Relaxed structures: SiC

A uniaxial stress strained SiC along [0001]. Positive strain is tensile. The atoms and the rest of the lattice relaxed, so that the only stress is the imposed one.

SiC (P3m1), -1% uniaxial strain along [0001], relaxed in r2SCAN (our DFT code):
{"group": "P3m1", "cell": {"a": 3.081, "c": 24.931}, "sites": [["C", "1a", 0, 0, 0.075], ["C", "1a", 0, 0, 0.275], ["C", "1a", 0, 0, 0.4751], ["C", "1a", 0, 0, 0.6752], ["C", "1b", "1/3", "2/3", 0.1752], ["C", "1b", "1/3", "2/3", 0.5754], ["C", "1b", "1/3", "2/3", 0.8753], ["C", "1c", "2/3", "1/3", 0.3753], ["C", "1c", "2/3", "1/3", 0.775], ["C", "1c", "2/3", "1/3", 0.9751], ["Si", "1a", 0, 0, 0.1998], ["Si", "1a", 0, 0, 0.3999], ["Si", "1a", 0, 0, 0.5999], ["Si", "1a", 0, 0, 0.9997], ["Si", "1b", "1/3", "2/3", 0.0998], ["Si", "1b", "1/3", "2/3", 0.4999], ["Si", "1b", "1/3", "2/3", 0.7999], ["Si", "1c", "2/3", "1/3", 0.2999], ["Si", "1c", "2/3", "1/3", 0.6998], ["Si", "1c", "2/3", "1/3", 0.8999]]}

SiC (P3m1), -1% uniaxial strain along [0001], relaxed in LDA (VASP):
{"group": "P3m1", "cell": {"a": 3.07, "c": 24.835}, "sites": [["C", "1a", 0, 0, 0.075], ["C", "1a", 0, 0, 0.275], ["C", "1a", 0, 0, 0.4751], ["C", "1a", 0, 0, 0.6752], ["C", "1b", "1/3", "2/3", 0.1753], ["C", "1b", "1/3", "2/3", 0.5754], ["C", "1b", "1/3", "2/3", 0.8753], ["C", "1c", "2/3", "1/3", 0.3753], ["C", "1c", "2/3", "1/3", 0.775], ["C", "1c", "2/3", "1/3", 0.9751], ["Si", "1a", 0, 0, 0.1998], ["Si", "1a", 0, 0, 0.3998], ["Si", "1a", 0, 0, 0.5999], ["Si", "1a", 0, 0, 0.9997], ["Si", "1b", "1/3", "2/3", 0.0998], ["Si", "1b", "1/3", "2/3", 0.4999], ["Si", "1b", "1/3", "2/3", 0.7999], ["Si", "1c", "2/3", "1/3", 0.2999], ["Si", "1c", "2/3", "1/3", 0.6998], ["Si", "1c", "2/3", "1/3", 0.8999]]}

SiC (P3m1), -0.5% uniaxial strain along [0001], relaxed in r2SCAN (our DFT code):
{"group": "P3m1", "cell": {"a": 3.079, "c": 25.057}, "sites": [["C", "1a", 0, 0, 0.0749], ["C", "1a", 0, 0, 0.2749], ["C", "1a", 0, 0, 0.475], ["C", "1a", 0, 0, 0.6751], ["C", "1b", "1/3", "2/3", 0.1752], ["C", "1b", "1/3", "2/3", 0.5753], ["C", "1b", "1/3", "2/3", 0.8752], ["C", "1c", "2/3", "1/3", 0.3752], ["C", "1c", "2/3", "1/3", 0.775], ["C", "1c", "2/3", "1/3", 0.975], ["Si", "1a", 0, 0, 0.1999], ["Si", "1a", 0, 0, 0.3999], ["Si", "1a", 0, 0, 0.6], ["Si", "1a", 0, 0, 0.9998], ["Si", "1b", "1/3", "2/3", 0.0999], ["Si", "1b", "1/3", "2/3", 0.5], ["Si", "1b", "1/3", "2/3", 0.7999], ["Si", "1c", "2/3", "1/3", 0.2999], ["Si", "1c", "2/3", "1/3", 0.6999], ["Si", "1c", "2/3", "1/3", 0.8999]]}

SiC (P3m1), -0.5% uniaxial strain along [0001], relaxed in PBEsol (our DFT code):
{"group": "P3m1", "cell": {"a": 3.08, "c": 25.056}, "sites": [["C", "1a", 0, 0, 0.0749], ["C", "1a", 0, 0, 0.275], ["C", "1a", 0, 0, 0.475], ["C", "1a", 0, 0, 0.6751], ["C", "1b", "1/3", "2/3", 0.1752], ["C", "1b", "1/3", "2/3", 0.5753], ["C", "1b", "1/3", "2/3", 0.8752], ["C", "1c", "2/3", "1/3", 0.3752], ["C", "1c", "2/3", "1/3", 0.775], ["C", "1c", "2/3", "1/3", 0.975], ["Si", "1a", 0, 0, 0.1999], ["Si", "1a", 0, 0, 0.3999], ["Si", "1a", 0, 0, 0.6], ["Si", "1a", 0, 0, 0.9998], ["Si", "1b", "1/3", "2/3", 0.0999], ["Si", "1b", "1/3", "2/3", 0.5], ["Si", "1b", "1/3", "2/3", 0.7999], ["Si", "1c", "2/3", "1/3", 0.2999], ["Si", "1c", "2/3", "1/3", 0.6999], ["Si", "1c", "2/3", "1/3", 0.8999]]}

SiC (P3m1), -0.5% uniaxial strain along [0001], relaxed in LDA (VASP):
{"group": "P3m1", "cell": {"a": 3.068, "c": 24.961}, "sites": [["C", "1a", 0, 0, 0.0749], ["C", "1a", 0, 0, 0.275], ["C", "1a", 0, 0, 0.475], ["C", "1a", 0, 0, 0.6751], ["C", "1b", "1/3", "2/3", 0.1752], ["C", "1b", "1/3", "2/3", 0.5753], ["C", "1b", "1/3", "2/3", 0.8752], ["C", "1c", "2/3", "1/3", 0.3752], ["C", "1c", "2/3", "1/3", 0.775], ["C", "1c", "2/3", "1/3", 0.975], ["Si", "1a", 0, 0, 0.1999], ["Si", "1a", 0, 0, 0.3999], ["Si", "1a", 0, 0, 0.6], ["Si", "1a", 0, 0, 0.9998], ["Si", "1b", "1/3", "2/3", 0.0999], ["Si", "1b", "1/3", "2/3", 0.5], ["Si", "1b", "1/3", "2/3", 0.7999], ["Si", "1c", "2/3", "1/3", 0.2999], ["Si", "1c", "2/3", "1/3", 0.6999], ["Si", "1c", "2/3", "1/3", 0.8999]]}

SiC (P3m1), +0.5% uniaxial strain along [0001], relaxed in r2SCAN (our DFT code):
{"group": "P3m1", "cell": {"a": 3.077, "c": 25.309}, "sites": [["C", "1a", 0, 0, 0.0748], ["C", "1a", 0, 0, 0.2748], ["C", "1a", 0, 0, 0.4749], ["C", "1a", 0, 0, 0.675], ["C", "1b", "1/3", "2/3", 0.1751], ["C", "1b", "1/3", "2/3", 0.5752], ["C", "1b", "1/3", "2/3", 0.8751], ["C", "1c", "2/3", "1/3", 0.3751], ["C", "1c", "2/3", "1/3", 0.7749], ["C", "1c", "2/3", "1/3", 0.9749], ["Si", "1a", 0, 0, 0.2], ["Si", "1a", 0, 0, 0.4], ["Si", "1a", 0, 0, 0.6001], ["Si", "1a", 0, 0, 0.9999], ["Si", "1b", "1/3", "2/3", 0.1], ["Si", "1b", "1/3", "2/3", 0.5001], ["Si", "1b", "1/3", "2/3", 0.8], ["Si", "1c", "2/3", "1/3", 0.3], ["Si", "1c", "2/3", "1/3", 0.7], ["Si", "1c", "2/3", "1/3", 0.9]]}

SiC (P3m1), +0.5% uniaxial strain along [0001], relaxed in PBEsol (our DFT code):
{"group": "P3m1", "cell": {"a": 3.077, "c": 25.308}, "sites": [["C", "1a", 0, 0, 0.0748], ["C", "1a", 0, 0, 0.2748], ["C", "1a", 0, 0, 0.4749], ["C", "1a", 0, 0, 0.675], ["C", "1b", "1/3", "2/3", 0.1751], ["C", "1b", "1/3", "2/3", 0.5752], ["C", "1b", "1/3", "2/3", 0.8751], ["C", "1c", "2/3", "1/3", 0.3751], ["C", "1c", "2/3", "1/3", 0.7749], ["C", "1c", "2/3", "1/3", 0.9749], ["Si", "1a", 0, 0, 0.2], ["Si", "1a", 0, 0, 0.4], ["Si", "1a", 0, 0, 0.6001], ["Si", "1a", 0, 0, 0.9999], ["Si", "1b", "1/3", "2/3", 0.1], ["Si", "1b", "1/3", "2/3", 0.5001], ["Si", "1b", "1/3", "2/3", 0.8], ["Si", "1c", "2/3", "1/3", 0.3], ["Si", "1c", "2/3", "1/3", 0.7], ["Si", "1c", "2/3", "1/3", 0.9]]}

SiC (P3m1), +0.5% uniaxial strain along [0001], relaxed in LDA (VASP):
{"group": "P3m1", "cell": {"a": 3.065, "c": 25.212}, "sites": [["C", "1a", 0, 0, 0.0748], ["C", "1a", 0, 0, 0.2748], ["C", "1a", 0, 0, 0.4749], ["C", "1a", 0, 0, 0.675], ["C", "1b", "1/3", "2/3", 0.1751], ["C", "1b", "1/3", "2/3", 0.5752], ["C", "1b", "1/3", "2/3", 0.8751], ["C", "1c", "2/3", "1/3", 0.3751], ["C", "1c", "2/3", "1/3", 0.7749], ["C", "1c", "2/3", "1/3", 0.9749], ["Si", "1a", 0, 0, 0.2], ["Si", "1a", 0, 0, 0.4], ["Si", "1a", 0, 0, 0.6001], ["Si", "1a", 0, 0, 0.9999], ["Si", "1b", "1/3", "2/3", 0.1], ["Si", "1b", "1/3", "2/3", 0.5001], ["Si", "1b", "1/3", "2/3", 0.8], ["Si", "1c", "2/3", "1/3", 0.3], ["Si", "1c", "2/3", "1/3", 0.7], ["Si", "1c", "2/3", "1/3", 0.9001]]}

SiC (P3m1), +1% uniaxial strain along [0001], relaxed in r2SCAN (our DFT code):
{"group": "P3m1", "cell": {"a": 3.076, "c": 25.435}, "sites": [["C", "1a", 0, 0, 0.0748], ["C", "1a", 0, 0, 0.2748], ["C", "1a", 0, 0, 0.4749], ["C", "1a", 0, 0, 0.675], ["C", "1b", "1/3", "2/3", 0.175], ["C", "1b", "1/3", "2/3", 0.5751], ["C", "1b", "1/3", "2/3", 0.8751], ["C", "1c", "2/3", "1/3", 0.3751], ["C", "1c", "2/3", "1/3", 0.7748], ["C", "1c", "2/3", "1/3", 0.9749], ["Si", "1a", 0, 0, 0.2], ["Si", "1a", 0, 0, 0.4001], ["Si", "1a", 0, 0, 0.6001], ["Si", "1a", 0, 0, 0], ["Si", "1b", "1/3", "2/3", 0.1], ["Si", "1b", "1/3", "2/3", 0.5001], ["Si", "1b", "1/3", "2/3", 0.8], ["Si", "1c", "2/3", "1/3", 0.3001], ["Si", "1c", "2/3", "1/3", 0.7], ["Si", "1c", "2/3", "1/3", 0.9001]]}

SiC (P3m1), +1% uniaxial strain along [0001], relaxed in LDA (VASP):
{"group": "P3m1", "cell": {"a": 3.064, "c": 25.337}, "sites": [["C", "1a", 0, 0, 0.0748], ["C", "1a", 0, 0, 0.2748], ["C", "1a", 0, 0, 0.4749], ["C", "1a", 0, 0, 0.6749], ["C", "1b", "1/3", "2/3", 0.175], ["C", "1b", "1/3", "2/3", 0.5751], ["C", "1b", "1/3", "2/3", 0.8751], ["C", "1c", "2/3", "1/3", 0.3751], ["C", "1c", "2/3", "1/3", 0.7748], ["C", "1c", "2/3", "1/3", 0.9749], ["Si", "1a", 0, 0, 0.2], ["Si", "1a", 0, 0, 0.4001], ["Si", "1a", 0, 0, 0.6002], ["Si", "1a", 0, 0, 0], ["Si", "1b", "1/3", "2/3", 0.1], ["Si", "1b", "1/3", "2/3", 0.5001], ["Si", "1b", "1/3", "2/3", 0.8001], ["Si", "1c", "2/3", "1/3", 0.3001], ["Si", "1c", "2/3", "1/3", 0.7], ["Si", "1c", "2/3", "1/3", 0.9001]]}

SiC (P3m1), +1% uniaxial strain along [0001], other dimensions held, relaxed in r2SCAN (our DFT code):
{"group": "P3m1", "cell": {"a": 3.078, "c": 25.435}, "sites": [["C", "1a", 0, 0, 0.0748], ["C", "1a", 0, 0, 0.2748], ["C", "1a", 0, 0, 0.4749], ["C", "1a", 0, 0, 0.675], ["C", "1b", "1/3", "2/3", 0.175], ["C", "1b", "1/3", "2/3", 0.5752], ["C", "1b", "1/3", "2/3", 0.8751], ["C", "1c", "2/3", "1/3", 0.3751], ["C", "1c", "2/3", "1/3", 0.7748], ["C", "1c", "2/3", "1/3", 0.9749], ["Si", "1a", 0, 0, 0.2], ["Si", "1a", 0, 0, 0.4001], ["Si", "1a", 0, 0, 0.6001], ["Si", "1a", 0, 0, 0], ["Si", "1b", "1/3", "2/3", 0.1], ["Si", "1b", "1/3", "2/3", 0.5001], ["Si", "1b", "1/3", "2/3", 0.8], ["Si", "1c", "2/3", "1/3", 0.3], ["Si", "1c", "2/3", "1/3", 0.7], ["Si", "1c", "2/3", "1/3", 0.9001]]}

SiC (P3m1), +1% uniaxial strain along [0001], other dimensions held, relaxed in PBEsol (our DFT code):
{"group": "P3m1", "cell": {"a": 3.079, "c": 25.434}, "sites": [["C", "1a", 0, 0, 0.0748], ["C", "1a", 0, 0, 0.2748], ["C", "1a", 0, 0, 0.4749], ["C", "1a", 0, 0, 0.6749], ["C", "1b", "1/3", "2/3", 0.175], ["C", "1b", "1/3", "2/3", 0.5751], ["C", "1b", "1/3", "2/3", 0.8751], ["C", "1c", "2/3", "1/3", 0.3751], ["C", "1c", "2/3", "1/3", 0.7748], ["C", "1c", "2/3", "1/3", 0.9749], ["Si", "1a", 0, 0, 0.2], ["Si", "1a", 0, 0, 0.4001], ["Si", "1a", 0, 0, 0.6001], ["Si", "1a", 0, 0, 0], ["Si", "1b", "1/3", "2/3", 0.1], ["Si", "1b", "1/3", "2/3", 0.5001], ["Si", "1b", "1/3", "2/3", 0.8001], ["Si", "1c", "2/3", "1/3", 0.3001], ["Si", "1c", "2/3", "1/3", 0.7], ["Si", "1c", "2/3", "1/3", 0.9001]]}

SiC (P3m1), +1% uniaxial strain along [0001], other dimensions held, relaxed in LDA (VASP):
{"group": "P3m1", "cell": {"a": 3.067, "c": 25.337}, "sites": [["C", "1a", 0, 0, 0.0748], ["C", "1a", 0, 0, 0.2748], ["C", "1a", 0, 0, 0.4749], ["C", "1a", 0, 0, 0.675], ["C", "1b", "1/3", "2/3", 0.175], ["C", "1b", "1/3", "2/3", 0.5751], ["C", "1b", "1/3", "2/3", 0.8751], ["C", "1c", "2/3", "1/3", 0.3751], ["C", "1c", "2/3", "1/3", 0.7748], ["C", "1c", "2/3", "1/3", 0.9749], ["Si", "1a", 0, 0, 0.2], ["Si", "1a", 0, 0, 0.4001], ["Si", "1a", 0, 0, 0.6002], ["Si", "1a", 0, 0, 0], ["Si", "1b", "1/3", "2/3", 0.1], ["Si", "1b", "1/3", "2/3", 0.5001], ["Si", "1b", "1/3", "2/3", 0.8001], ["Si", "1c", "2/3", "1/3", 0.3001], ["Si", "1c", "2/3", "1/3", 0.7], ["Si", "1c", "2/3", "1/3", 0.9001]]}
